Relaxed structures from a DFT study of P on O's site in GeO2 (P42/mnm)

They can include metastable forms and reference structures, such as a clean host or a free molecule. Learned potentials proposed many of the starting structures, and made any amorphous part.

A periodic cell (Ge78O155P, charge -1), relaxed in r2SCAN:
234
Lattice="0 13.235 2.8701 -13.235 0 2.8701 8.8233 4.4117 11.4803" pbc="T T T"
O -5.266 0.849 1.434
Ge -2.197 2.19 1.444
O -0.878 5.303 1.431
O -0.994 0.743 1.521
O -7.459 1.349 2.868
O 1.352 1.34 2.945
O -3.102 1.38 2.891
O -10.044 3.105 2.87
O -5.746 3.064 2.871
O -1.328 3.064 2.87
Ge -8.792 4.437 2.87
Ge -4.403 4.413 2.867
Ge -0.001 4.46 2.876
O -7.461 5.772 2.87
O -3.068 5.769 2.871
O 1.345 5.827 2.9
O -5.748 7.473 2.871
O -1.351 7.487 2.873
Ge -4.412 8.814 2.87
Ge 0.003 8.821 2.872
O -3.081 10.151 2.87
O -1.397 11.803 2.871
Ge -0.044 12.984 2.871
O -9.612 0.839 4.324
Ge -6.609 2.212 4.306
Ge -2.198 2.214 4.304
Ge 2.197 2.201 4.332
O -7.923 3.582 4.323
O -3.539 3.569 4.306
O 0.871 3.579 4.314
O -9.659 5.298 4.321
O -5.267 5.273 4.304
O -0.861 5.282 4.314
Ge -11.017 6.63 4.312
Ge -6.605 6.621 4.309
Ge -2.206 6.623 4.302
Ge 2.221 6.641 4.313
O -7.946 7.968 4.306
O -3.553 7.96 4.309
O 0.866 7.98 4.315
O -9.655 9.69 4.309
O -5.266 9.671 4.308
O -0.862 9.676 4.313
Ge -6.598 11.02 4.308
Ge -2.236 10.992 4.335
O -3.548 12.368 4.312
Ge -10.92 2.221 4.359
O -12.291 3.755 4.369
O 0.815 12.26 4.383
O -5.74 3.063 5.74
O -1.337 3.07 5.741
O 3.073 3.062 5.746
Ge -8.803 4.432 5.746
Ge -4.404 4.414 5.737
Ge 0.015 4.416 5.741
O -7.464 5.774 5.747
O -3.061 5.763 5.737
O 1.355 5.772 5.743
O -10.152 7.5 5.745
O -5.751 7.474 5.746
O -1.344 7.479 5.739
O 3.077 7.486 5.748
Ge -8.802 8.824 5.743
Ge -4.414 8.81 5.746
Ge 0.006 8.823 5.748
O -11.879 10.165 5.741
O -7.454 10.16 5.745
O -10.188 11.902 5.74
O -5.738 11.878 5.743
Ge -8.792 13.218 5.74
Ge -4.404 13.24 5.745
O -10.129 3.063 5.782
O 1.379 10.131 5.76
O -3.08 10.15 5.76
O -1.357 11.849 5.763
Ge -0.006 13.241 5.765
Ge -6.608 2.209 7.171
Ge -2.196 2.207 7.172
O -7.947 3.566 7.179
O -3.544 3.554 7.169
O 0.871 3.558 7.179
O 5.274 3.551 7.169
O -9.672 5.281 7.179
O -5.267 5.268 7.17
O -0.847 5.272 7.171
O 3.549 5.262 7.17
Ge -6.608 6.619 7.185
Ge -2.197 6.616 7.166
Ge 2.213 6.618 7.178
O -7.95 7.969 7.183
O -3.547 7.959 7.176
O 0.859 7.954 7.182
O -9.661 9.688 7.177
O -5.264 9.673 7.183
O -0.856 9.672 7.185
O 3.567 9.684 7.182
Ge -11.015 11.01 7.189
Ge -6.597 11.024 7.179
Ge -2.203 11.025 7.187
Ge 2.21 11.025 7.179
O -7.941 12.353 7.175
O -3.548 12.379 7.18
O 0.852 12.361 7.193
O -5.276 14.088 7.179
O -0.871 14.084 7.201
O -5.754 3.06 8.6
O -1.337 3.065 8.606
O 3.079 3.06 8.612
Ge -8.816 4.416 8.61
Ge -4.407 4.405 8.599
Ge 0.01 4.413 8.608
Ge 4.421 4.414 8.605
O -7.475 5.768 8.612
O -3.06 5.752 8.585
O 1.36 5.757 8.612
O 5.723 5.788 8.591
O -5.747 7.475 8.613
O -1.34 7.469 8.605
O 3.077 7.473 8.606
Ge -8.808 8.83 8.617
Ge -4.396 8.82 8.613
Ge 0.008 8.818 8.614
Ge 4.425 8.824 8.612
O -7.465 10.173 8.614
O -3.059 10.176 8.613
O 1.356 10.165 8.612
O -10.159 11.88 8.618
O -5.747 11.887 8.614
O -1.339 11.887 8.617
O 3.071 11.886 8.61
Ge -8.798 13.22 8.62
Ge -4.406 13.244 8.61
Ge 0.006 13.234 8.621
Ge 4.414 13.237 8.61
O -7.46 14.583 8.615
O -3.063 14.596 8.61
O 1.348 14.584 8.635
O -3.559 3.534 10.027
O 0.88 3.544 10.037
O -5.282 5.257 10.019
O -0.838 5.263 10.037
O 3.561 5.259 10.043
Ge -6.607 6.62 10.049
Ge -2.214 6.606 10.019
Ge 2.224 6.617 10.043
Ge 6.628 6.599 10.039
O -7.947 7.975 10.044
O -3.54 7.983 10.04
O 0.88 7.97 10.042
O 5.276 7.963 10.038
O -5.269 9.686 10.038
O -0.847 9.685 10.043
O 3.559 9.679 10.045
Ge -6.608 11.032 10.047
Ge -2.192 11.046 10.045
Ge 2.217 11.026 10.04
O -3.541 12.394 10.036
O 0.871 12.376 10.048
O 5.269 12.374 10.037
O -5.264 14.097 10.045
O -0.849 14.097 10.049
O 3.553 14.089 10.045
O -7.952 12.373 10.051
O -9.669 14.089 10.052
Ge 2.216 15.443 10.054
O -3.057 5.745 11.405
O -1.304 7.469 11.439
Ge -4.417 4.413 11.456
Ge 0.032 4.393 11.468
Ge 4.423 4.408 11.48
O 1.372 5.754 11.473
O 5.752 5.761 11.481
O -5.737 7.471 11.483
O 3.088 7.47 11.475
O 7.41 7.538 11.482
Ge 0.024 8.837 11.476
Ge 4.431 8.82 11.478
Ge -4.411 8.866 11.479
O -7.473 10.177 11.477
O -3.066 10.232 11.455
O 1.361 10.18 11.475
O 5.744 10.188 11.478
O -5.754 11.895 11.475
O -1.328 11.905 11.48
O 3.073 11.885 11.476
Ge -4.403 13.235 11.476
Ge 0.014 13.238 11.482
Ge 4.409 13.222 11.475
O -7.473 14.582 11.475
O -3.052 14.581 11.473
O 1.36 14.582 11.483
O 5.744 14.561 11.46
O -5.405 5.153 12.83
O -0.783 5.247 12.894
Ge -2.092 6.626 12.863
Ge 2.22 6.622 12.911
O 0.903 7.99 12.898
O 5.274 7.966 12.922
O -3.467 8.163 12.856
O -5.289 9.712 12.921
O -0.835 9.707 12.9
O 3.556 9.681 12.913
Ge -6.614 11.034 12.915
Ge -2.193 11.039 12.911
Ge 2.22 11.03 12.911
Ge 6.618 11.034 12.91
O -3.545 12.382 12.907
O 0.879 12.379 12.915
O 5.269 12.374 12.914
O -5.264 14.09 12.906
O -0.835 14.102 12.912
O 3.555 14.084 12.912
O 7.965 14.089 12.911
Ge -6.613 15.433 12.902
Ge -2.198 15.437 12.909
Ge 2.222 15.434 12.917
Ge 6.589 15.402 12.886
O 5.276 16.777 12.909
O -5.767 11.91 14.348
Ge -4.403 13.233 14.344
Ge 0.015 13.235 14.348
O -3.029 14.543 14.332
O -5.77 16.261 14.328
O -1.333 16.293 14.341
P -3.518 6.054 14.35
Ge -4.383 8.84 14.352
O -3.06 10.229 14.352
O -1.327 11.903 14.352
O 1.364 14.576 14.35
O 3.083 16.289 14.35
O -3.597 16.669 15.709
O -3.546 12.39 15.789
Ge -2.19 15.421 15.772
O 0.886 16.762 15.786

A periodic cell (Ge78O155P, charge +1), relaxed in r2SCAN:
234
Lattice="0 13.235 2.8701 -13.235 0 2.8701 8.8233 4.4117 11.4803" pbc="T T T"
O -5.241 0.881 1.431
Ge -2.228 2.229 1.442
O -0.847 5.269 1.434
O -0.905 0.853 1.473
P -11.512 0.667 2.871
O 1.367 1.326 2.934
O -7.346 1.377 2.869
O -3.073 1.362 2.878
O -5.735 3.106 2.869
O -1.348 3.069 2.873
Ge -8.812 4.427 2.873
Ge -4.405 4.438 2.871
Ge 0.002 4.407 2.872
O -7.474 5.77 2.876
O -3.054 5.763 2.865
O 1.352 5.764 2.865
O -1.352 7.485 2.865
Ge -4.423 8.807 2.87
Ge -0.019 8.821 2.868
O -3.083 10.134 2.87
Ge -6.566 2.25 4.326
Ge -2.213 2.22 4.31
Ge 2.2 2.196 4.342
O -12.382 3.518 4.298
O -7.951 3.562 4.315
O -3.549 3.574 4.305
O 0.858 3.557 4.31
O -9.667 5.292 4.315
O -5.266 5.299 4.307
O -0.853 5.282 4.3
Ge -11.024 6.627 4.308
Ge -6.628 6.633 4.308
Ge -2.205 6.618 4.3
Ge 2.206 6.63 4.301
O -7.997 7.989 4.306
O -3.564 7.951 4.307
O 0.859 7.992 4.297
O -5.264 9.682 4.309
O -0.851 9.7 4.308
O -9.682 9.786 4.33
Ge -6.604 11.017 4.312
Ge -2.267 10.984 4.342
O -3.572 12.363 4.309
O -9.444 0.997 4.356
Ge -10.956 2.245 4.381
O 0.701 12.223 4.421
O -1.346 3.075 5.74
Ge -8.808 4.434 5.748
Ge -4.403 4.437 5.737
Ge 0.003 4.421 5.737
O -7.48 5.783 5.744
O -3.056 5.766 5.735
O 1.349 5.777 5.732
O -10.187 7.515 5.741
O -5.784 7.496 5.743
O -1.354 7.484 5.731
O 3.049 7.519 5.73
Ge -4.423 8.807 5.745
Ge -8.837 8.854 5.741
O -11.843 10.233 5.738
O -7.456 10.155 5.742
O -5.768 11.906 5.742
O -10.51 12.488 5.741
Ge -4.406 13.246 5.746
Ge -8.65 13.354 5.74
O -10.171 3.104 5.791
O -5.741 3.096 5.755
O 3.061 3.07 5.75
Ge -0.017 8.812 5.753
O -3.081 10.14 5.767
O 1.364 10.113 5.802
O -1.408 11.891 5.76
Ge -0.023 13.235 5.785
O -9.682 9.79 7.149
O -8 12.329 7.15
Ge -6.603 2.214 7.18
Ge -2.206 2.216 7.168
O -7.96 3.563 7.175
O -3.553 3.563 7.166
O 0.863 3.563 7.172
O 5.256 3.555 7.165
O -9.675 5.295 7.176
O -5.272 5.293 7.169
O -0.848 5.286 7.168
O 3.55 5.284 7.165
Ge -6.629 6.635 7.181
Ge -2.204 6.622 7.167
Ge 2.209 6.63 7.167
O -7.998 7.992 7.176
O -3.564 7.953 7.178
O 0.843 7.952 7.182
O -5.265 9.684 7.18
O -0.864 9.684 7.183
O 3.564 9.72 7.176
Ge -6.603 11.02 7.174
Ge -2.216 11.031 7.196
Ge 2.203 11.048 7.204
O -3.568 12.371 7.184
O 0.832 12.36 7.208
O -5.248 14.114 7.183
O -0.87 14.099 7.198
Ge -11.129 11.014 7.262
O -5.764 3.074 8.605
O -1.345 3.084 8.599
O 3.062 3.071 8.614
Ge -8.828 4.42 8.606
Ge -4.418 4.419 8.589
Ge 0.011 4.426 8.601
Ge 4.409 4.418 8.6
O -7.485 5.774 8.605
O -3.058 5.751 8.588
O 1.365 5.762 8.604
O 5.744 5.773 8.597
O -5.774 7.493 8.608
O -1.352 7.483 8.601
O 3.068 7.496 8.598
Ge -4.411 8.823 8.613
Ge 0.001 8.826 8.614
Ge 4.415 8.839 8.605
Ge -8.832 8.858 8.609
O -7.472 10.178 8.608
O -3.064 10.164 8.621
O 1.354 10.168 8.622
O -10.213 11.936 8.604
O -5.771 11.902 8.608
O -1.359 11.893 8.625
O 3.058 11.907 8.62
Ge -8.78 13.239 8.625
Ge -4.408 13.241 8.616
Ge -0.011 13.236 8.633
Ge 4.415 13.242 8.616
O -7.403 14.57 8.624
O -3.062 14.589 8.612
O 1.345 14.577 8.636
O -3.576 3.54 10.014
O 0.859 3.543 10.04
O -5.282 5.28 10.022
O -0.826 5.285 10.038
O 3.574 5.284 10.035
Ge -6.631 6.632 10.04
Ge -2.209 6.607 10.012
Ge 2.225 6.628 10.029
Ge 6.595 6.637 10.035
O -7.975 7.982 10.037
O -3.56 7.956 10.04
O 0.866 7.967 10.045
O 5.27 7.98 10.043
O -5.263 9.686 10.047
O -0.847 9.695 10.045
O 3.563 9.705 10.039
Ge -6.606 11.027 10.045
Ge 2.203 11.036 10.05
O -7.969 12.362 10.05
O -3.557 12.369 10.048
O 5.265 12.366 10.042
O 3.552 14.096 10.048
Ge -2.207 11.028 10.056
O 0.851 12.374 10.059
O -9.656 14.105 10.051
O -5.254 14.102 10.053
O -0.859 14.102 10.058
Ge 2.206 15.444 10.058
Ge -4.432 4.413 11.435
O -3.041 5.735 11.418
O -1.346 7.514 11.433
Ge 0.048 4.417 11.465
Ge 4.406 4.413 11.477
O 1.427 5.746 11.463
O 5.772 5.749 11.477
O -5.764 7.481 11.475
O 3.086 7.508 11.46
O 7.483 7.464 11.479
Ge -4.408 8.815 11.479
Ge 0.019 8.842 11.476
Ge 4.418 8.852 11.475
O -7.464 10.169 11.478
O -3.052 10.152 11.489
O 1.357 10.176 11.485
O 5.773 10.172 11.474
O -5.759 11.891 11.478
O -1.355 11.898 11.488
O 3.054 11.895 11.483
Ge -4.406 13.237 11.479
Ge -0.001 13.241 11.489
Ge 4.397 13.219 11.477
O -7.471 14.581 11.476
O -3.055 14.583 11.47
O 1.35 14.584 11.486
O 5.741 14.553 11.456
Ge -2.131 6.655 12.842
O -5.316 5.264 12.874
O -0.619 5.408 12.864
Ge 2.259 6.662 12.891
O -3.56 7.923 12.926
O 0.872 7.97 12.91
O 5.271 7.985 12.909
O -5.257 9.678 12.916
O -0.841 9.699 12.913
O 3.561 9.708 12.914
Ge -6.612 11.03 12.907
Ge -2.201 11.033 12.918
Ge 2.199 11.041 12.919
Ge 6.619 11.029 12.911
O -3.566 12.357 12.908
O 0.848 12.383 12.925
O 5.261 12.364 12.912
O -5.274 14.093 12.91
O -0.848 14.124 12.917
O 3.553 14.092 12.916
O 7.973 14.11 12.909
Ge -6.627 15.443 12.902
Ge 2.213 15.436 12.917
Ge 6.557 15.395 12.881
Ge -2.204 15.461 12.884
O 5.252 16.774 12.91
Ge -4.425 13.22 14.335
O -3.046 14.524 14.286
O -5.819 16.304 14.332
Ge 8.534 17.553 14.35
O -1.338 7.532 14.352
Ge -4.405 8.822 14.351
O -3.052 10.168 14.355
O -5.759 11.886 14.35
O -1.36 11.92 14.36
O 3.047 11.901 14.356
Ge -0.008 13.265 14.353
O 1.351 14.587 14.355
O 7.362 16.232 14.35
O -1.385 16.347 14.356
O 3.051 16.311 14.356
Ge -2.305 15.425 15.696
O -3.709 16.634 15.669
O -3.551 12.4 15.789
O 0.825 16.74 15.812

A periodic cell (Ge78O155P, charge +3), relaxed in r2SCAN:
234
Lattice="0 13.235 2.8701 -13.235 0 2.8701 8.8233 4.4117 11.4803" pbc="T T T"
O -5.231 0.876 1.412
O -0.849 5.236 1.433
Ge -2.286 2.358 1.53
O -1.011 0.957 1.678
P -12.124 0.121 2.869
O -7.451 1.346 2.864
O 1.357 1.332 2.859
O -3.146 1.423 2.907
O -10.219 3.003 2.87
O -5.765 3.071 2.87
O -1.391 3.14 2.928
Ge -8.793 4.433 2.87
Ge -4.441 4.434 2.891
Ge 0.007 4.415 2.887
O -3.063 5.743 2.865
O -1.343 7.456 2.864
Ge -4.431 8.789 2.868
Ge 0.006 8.799 2.868
O -3.096 10.128 2.869
O 0.99 12.444 4.231
O -9.675 0.86 4.302
Ge -6.604 2.204 4.314
Ge -2.234 2.219 4.347
Ge 2.207 2.194 4.343
O -12.394 3.461 4.288
O -7.985 3.53 4.3
O 0.857 3.534 4.308
O -3.573 3.568 4.317
O -9.692 5.233 4.302
O -5.282 5.277 4.316
O -0.839 5.283 4.315
Ge -11.022 6.604 4.304
Ge -6.612 6.613 4.305
Ge -2.203 6.606 4.304
Ge 2.215 6.603 4.308
O -7.956 7.945 4.295
O -3.556 7.95 4.305
O 0.871 7.964 4.3
O -9.649 9.65 4.315
O -5.268 9.667 4.309
O -0.859 9.67 4.291
Ge -2.255 10.942 4.33
Ge -6.619 10.995 4.314
O -3.54 12.371 4.311
Ge -10.935 2.259 4.391
O -5.764 3.065 5.746
Ge -4.413 4.413 5.749
Ge 0.001 4.41 5.747
O -11.876 5.736 5.731
O -7.474 5.758 5.735
O -3.061 5.753 5.74
O 1.351 5.754 5.737
O -10.161 7.456 5.737
O -5.764 7.469 5.739
O -1.347 7.477 5.733
O 3.068 7.475 5.736
Ge -8.786 8.773 5.739
Ge -4.42 8.796 5.744
Ge -0.002 8.809 5.736
O -11.869 10.175 5.738
O -7.476 10.158 5.746
O 1.326 10.198 5.723
O -10.201 11.939 5.738
O -5.762 11.889 5.732
O -1.312 11.864 5.704
Ge -8.757 13.246 5.739
Ge -4.416 13.241 5.749
O -10.152 3.078 5.793
O -1.355 3.07 5.758
O 3.074 3.052 5.754
Ge -8.794 4.425 5.753
O -3.07 10.154 5.766
Ge -0.024 13.251 5.794
Ge -6.615 2.195 7.179
O -3.556 3.55 7.18
O 0.861 3.548 7.178
O -7.953 3.551 7.183
O 5.295 3.564 7.19
O -9.675 5.263 7.179
O -5.272 5.268 7.173
O -0.851 5.272 7.179
O 3.539 5.253 7.17
Ge -6.607 6.608 7.173
Ge -2.2 6.614 7.164
Ge 2.207 6.613 7.17
O -7.954 7.947 7.179
O -3.554 7.953 7.176
O 0.866 7.969 7.169
O -9.65 9.656 7.158
O -5.265 9.676 7.171
O -0.854 9.683 7.165
O 3.537 9.687 7.153
Ge -10.959 10.946 7.19
Ge -6.602 11.018 7.177
Ge -2.192 11.031 7.182
Ge 2.204 11.036 7.173
O -7.967 12.368 7.174
O -3.533 12.386 7.167
O 0.858 12.39 7.17
O -5.285 14.078 7.184
O -0.875 14.106 7.203
O -5.748 3.057 8.615
O -1.348 3.064 8.62
O 3.069 3.06 8.624
Ge -8.819 4.403 8.615
Ge -4.413 4.409 8.597
Ge 0.006 4.408 8.608
Ge 4.404 4.418 8.606
O -3.062 5.747 8.601
O -7.482 5.758 8.599
O 1.359 5.753 8.615
O 5.68 5.833 8.577
O -5.761 7.48 8.601
O -1.343 7.474 8.597
O 3.066 7.475 8.607
Ge -8.808 8.81 8.61
Ge -4.405 8.823 8.605
Ge 0.001 8.824 8.601
Ge 4.376 8.848 8.587
O -7.475 10.169 8.607
O -3.055 10.166 8.608
O 1.337 10.182 8.598
O -10.153 11.874 8.606
O -5.756 11.882 8.607
O -1.343 11.889 8.61
O 3.055 11.898 8.602
Ge -8.805 13.22 8.624
Ge -4.411 13.225 8.617
Ge -0.014 13.242 8.629
Ge 4.415 13.234 8.614
O -7.481 14.58 8.609
O -3.079 14.583 8.631
O 1.342 14.575 8.623
O 0.868 3.545 10.041
O -5.279 5.277 10.02
O -0.856 5.263 10.049
Ge -6.637 6.626 10.012
Ge -2.203 6.608 10.008
Ge 2.201 6.622 10.041
Ge 6.537 6.771 9.953
O -3.553 7.948 10.045
O -7.975 7.979 10.041
O 0.864 7.971 10.037
O -5.248 9.696 10.035
O -0.853 9.685 10.038
O 3.53 9.706 10.026
Ge -6.61 11.021 10.044
Ge -2.206 11.022 10.045
Ge 2.185 11.049 10.031
O 0.845 12.378 10.049
O 5.265 12.362 10.044
O -9.685 14.085 10.043
O 3.549 14.086 10.047
O -3.546 3.558 10.055
O 3.591 5.287 10.072
O 5.207 7.993 10.066
O -7.957 12.37 10.054
O -3.55 12.366 10.052
O -5.274 14.08 10.051
O -0.872 14.093 10.058
Ge -2.212 15.442 10.062
Ge 2.208 15.439 10.059
Ge -4.432 4.422 11.429
O -1.328 7.491 11.429
O -5.798 7.551 11.427
Ge 4.36 4.34 11.48
Ge 0.017 4.394 11.466
Ge 7.744 4.735 11.479
O 5.961 5.627 11.481
O -3.052 5.743 11.492
O 1.357 5.752 11.482
O 7.469 7.437 11.482
O 3.048 7.5 11.477
Ge -4.402 8.829 11.466
Ge 0.022 8.845 11.466
Ge 4.347 8.89 11.477
O -3.052 10.143 11.492
O -7.474 10.154 11.48
O 1.348 10.174 11.478
O 5.759 10.156 11.478
O -5.752 11.87 11.487
O -1.347 11.871 11.484
O 3.053 11.882 11.474
Ge -4.412 13.227 11.483
Ge -0.016 13.234 11.482
Ge 4.395 13.212 11.473
O -7.477 14.583 11.485
O -3.072 14.583 11.493
O 1.339 14.573 11.48
O 5.751 14.563 11.453
O -5.422 5.368 12.671
Ge -2.113 6.67 12.83
O -0.85 5.271 12.915
Ge 2.215 6.627 12.907
O -3.57 7.872 12.935
O 0.834 7.945 12.916
O 5.206 7.99 12.893
O -5.261 9.648 12.918
O -0.87 9.65 12.92
O 3.532 9.702 12.929
Ge -6.62 11.023 12.912
Ge -2.205 11.024 12.918
Ge 2.193 11.043 12.909
Ge 6.615 11.021 12.914
O -3.547 12.369 12.921
O 0.853 12.37 12.907
O 5.265 12.362 12.907
O -5.27 14.083 12.923
O -0.868 14.077 12.926
O 3.55 14.079 12.911
O 7.963 14.077 12.923
Ge -6.605 15.441 12.91
Ge -2.199 15.434 12.915
Ge 2.196 15.414 12.909
Ge 6.566 15.352 12.89
O 5.285 16.782 12.912
O 1.348 10.171 14.348
O 3.053 11.881 14.347
Ge -4.415 13.218 14.349
Ge 0.012 13.213 14.34
O 7.395 16.225 14.35
Ge -4.399 8.815 14.351
O -3.054 10.142 14.352
O -5.752 11.864 14.351
O -1.34 11.869 14.353
O -3.081 14.6 14.364
O 1.343 14.567 14.352
O -5.721 16.27 14.387
O -1.325 16.276 14.352
O 3.049 16.269 14.353
O -3.541 12.372 15.782
Ge -2.134 15.355 15.768
O 0.857 16.775 15.784
O -3.42 16.854 15.857

A periodic cell (Ge78O155P, atomic moments summing to 0.6 μB), relaxed in r2SCAN:
234
Lattice="0 13.235 2.8701 -13.235 0 2.8701 8.8233 4.4117 11.4803" pbc="T T T"
O -5.265 0.864 1.433
Ge -2.222 2.216 1.444
O -0.874 5.286 1.435
O -0.953 0.807 1.482
P -11.773 1.074 2.869
O -7.437 1.357 2.869
O -3.093 1.371 2.882
O 1.35 1.362 2.936
O -5.75 3.081 2.868
O -1.345 3.067 2.872
Ge -4.412 4.424 2.87
Ge -0.013 4.435 2.881
O -7.463 5.777 2.871
O -3.068 5.768 2.867
O 1.346 5.778 2.877
O -1.358 7.486 2.868
Ge -0.01 8.826 2.87
O -3.1 10.138 2.87
O -9.564 0.909 4.333
Ge -6.606 2.223 4.31
Ge -2.211 2.214 4.309
Ge 2.192 2.198 4.348
O -12.374 3.614 4.324
O -7.946 3.576 4.319
O -3.55 3.57 4.305
O 0.855 3.569 4.315
O -9.66 5.307 4.323
O -5.271 5.286 4.305
O -0.867 5.284 4.309
Ge -11.025 6.631 4.311
Ge -6.616 6.633 4.311
Ge -2.214 6.626 4.301
Ge 2.205 6.632 4.309
O -7.969 7.971 4.308
O -3.566 7.96 4.309
O 0.849 7.973 4.305
O -9.678 9.703 4.31
O -5.277 9.676 4.31
O -0.875 9.682 4.31
Ge -6.612 11.024 4.311
Ge -2.268 10.977 4.341
O -3.565 12.369 4.311
Ge -10.958 2.34 4.4
O 0.757 12.272 4.362
O -5.748 3.078 5.742
O -1.348 3.071 5.742
Ge -4.41 4.423 5.738
Ge 0 4.42 5.743
O -7.465 5.779 5.748
O -3.066 5.765 5.735
O 1.346 5.77 5.74
O -10.177 7.5 5.746
O -5.765 7.483 5.747
O -1.353 7.485 5.734
O 3.059 7.494 5.742
Ge -8.825 8.838 5.743
Ge -4.428 8.811 5.747
Ge -0.002 8.827 5.744
O -11.891 10.169 5.739
O -7.467 10.164 5.744
O -10.212 11.941 5.739
O -5.751 11.885 5.744
Ge -8.773 13.25 5.739
Ge -4.416 13.241 5.746
O -10.148 3.112 5.81
O 3.059 3.07 5.753
Ge -8.795 4.451 5.752
O -3.092 10.149 5.768
O 1.364 10.144 5.752
O -1.384 11.873 5.752
Ge -0.004 13.235 5.762
Ge -6.611 2.215 7.174
Ge -2.207 2.213 7.177
O -7.954 3.572 7.182
O -3.555 3.558 7.171
O 0.859 3.561 7.179
O 5.262 3.556 7.171
O -9.67 5.297 7.184
O -5.273 5.279 7.173
O -0.857 5.28 7.171
O 3.545 5.274 7.173
Ge -6.618 6.63 7.188
Ge -2.205 6.624 7.161
Ge 2.205 6.625 7.174
O -7.969 7.974 7.179
O -3.561 7.96 7.177
O 0.851 7.962 7.177
O -9.679 9.706 7.173
O -5.276 9.678 7.183
O -0.862 9.686 7.177
O 3.559 9.698 7.176
Ge -11.046 11.031 7.181
Ge -6.611 11.028 7.178
Ge -2.211 11.036 7.189
Ge 2.205 11.035 7.171
O -7.952 12.36 7.173
O -3.559 12.381 7.182
O 0.845 12.369 7.191
O -5.271 14.101 7.18
O -0.873 14.091 7.187
O -5.76 3.069 8.604
O -1.348 3.073 8.611
O 3.064 3.067 8.616
Ge -8.827 4.42 8.613
Ge -4.417 4.413 8.6
Ge 0.002 4.421 8.607
Ge 4.409 4.417 8.606
O -7.479 5.769 8.614
O -3.067 5.755 8.583
O 1.354 5.766 8.609
O 5.732 5.781 8.6
O -5.759 7.483 8.616
O -1.351 7.482 8.598
O 3.072 7.484 8.605
Ge -8.826 8.838 8.61
Ge -4.409 8.827 8.612
Ge 0.001 8.83 8.607
Ge 4.415 8.834 8.606
O -7.474 10.176 8.613
O -3.065 10.175 8.615
O 1.352 10.174 8.605
O -10.188 11.911 8.604
O -5.757 11.893 8.614
O -1.354 11.896 8.618
O 3.061 11.899 8.603
Ge -8.802 13.234 8.615
Ge -4.414 13.242 8.613
Ge -0.01 13.237 8.621
Ge 4.408 13.246 8.61
O -7.447 14.586 8.621
O -3.067 14.592 8.613
O 1.336 14.584 8.639
O -3.564 3.545 10.03
O 0.863 3.551 10.041
O -5.283 5.267 10.034
O -0.843 5.279 10.037
O 3.56 5.274 10.042
Ge -6.623 6.625 10.048
Ge -2.216 6.607 10.004
Ge 2.218 6.627 10.039
Ge 6.602 6.627 10.039
O -7.964 7.978 10.042
O -3.555 7.976 10.039
O 0.874 7.981 10.037
O 5.277 7.979 10.046
O -5.273 9.691 10.043
O -0.843 9.705 10.037
O 3.556 9.694 10.039
Ge -6.617 11.037 10.044
Ge -2.206 11.037 10.049
Ge 2.207 11.039 10.032
O -7.966 12.378 10.049
O -3.554 12.382 10.045
O 0.855 12.379 10.05
O 5.259 12.375 10.039
O -5.264 14.101 10.049
O 3.542 14.095 10.044
O -9.672 14.104 10.051
O -0.861 14.1 10.051
Ge 2.203 15.447 10.06
O -3.058 5.77 11.414
O -1.322 7.522 11.41
Ge -4.414 4.41 11.458
Ge 0.026 4.409 11.473
Ge 4.404 4.409 11.48
O 1.382 5.761 11.466
O 5.755 5.76 11.481
O -5.756 7.477 11.481
O 3.081 7.489 11.474
O 7.504 7.453 11.481
Ge -4.422 8.844 11.472
Ge 4.412 8.84 11.477
Ge 0.032 8.859 11.469
O -7.474 10.177 11.478
O -3.062 10.182 11.477
O 1.363 10.186 11.473
O 5.754 10.182 11.476
O -5.761 11.896 11.478
O -1.351 11.904 11.481
O 3.059 11.893 11.474
Ge -4.409 13.24 11.48
Ge -0.001 13.242 11.484
Ge 4.392 13.225 11.473
O -7.476 14.588 11.477
O -3.06 14.585 11.48
O 1.345 14.586 11.486
O 5.731 14.56 11.452
Ge -2.132 6.75 12.82
O -5.364 5.218 12.867
O -0.737 5.319 12.883
Ge 2.218 6.633 12.907
O -3.55 8.023 12.899
O 0.879 7.986 12.902
O 5.276 7.982 12.91
O -5.284 9.696 12.915
O -0.834 9.717 12.899
O 3.554 9.696 12.914
Ge -6.623 11.042 12.911
Ge -2.201 11.04 12.915
Ge 2.209 11.043 12.911
Ge 6.609 11.041 12.911
O -3.559 12.373 12.912
O 0.858 12.38 12.918
O 5.257 12.373 12.91
O -5.272 14.096 12.911
O -0.85 14.106 12.917
O 3.543 14.089 12.911
O 7.95 14.092 12.909
Ge -6.621 15.445 12.903
Ge -2.203 15.446 12.914
Ge 2.206 15.439 12.92
Ge 6.556 15.386 12.879
O 5.259 16.778 12.91
O -5.767 11.898 14.347
Ge -4.412 13.237 14.345
Ge 4.394 13.224 14.35
O -3.045 14.555 14.336
O 7.364 16.206 14.35
O -5.796 16.283 14.339
Ge 8.559 17.499 14.35
O -1.294 7.584 14.35
Ge -4.418 8.855 14.351
Ge 0.031 8.864 14.351
O -3.058 10.185 14.353
O -1.349 11.904 14.353
O 3.059 11.894 14.351
Ge -0.002 13.246 14.354
O 1.351 14.581 14.353
O -1.361 16.319 14.354
O 3.067 16.296 14.352
O -3.654 16.683 15.728
O -3.561 12.382 15.786
Ge -2.223 15.443 15.777
O 0.873 16.77 15.787
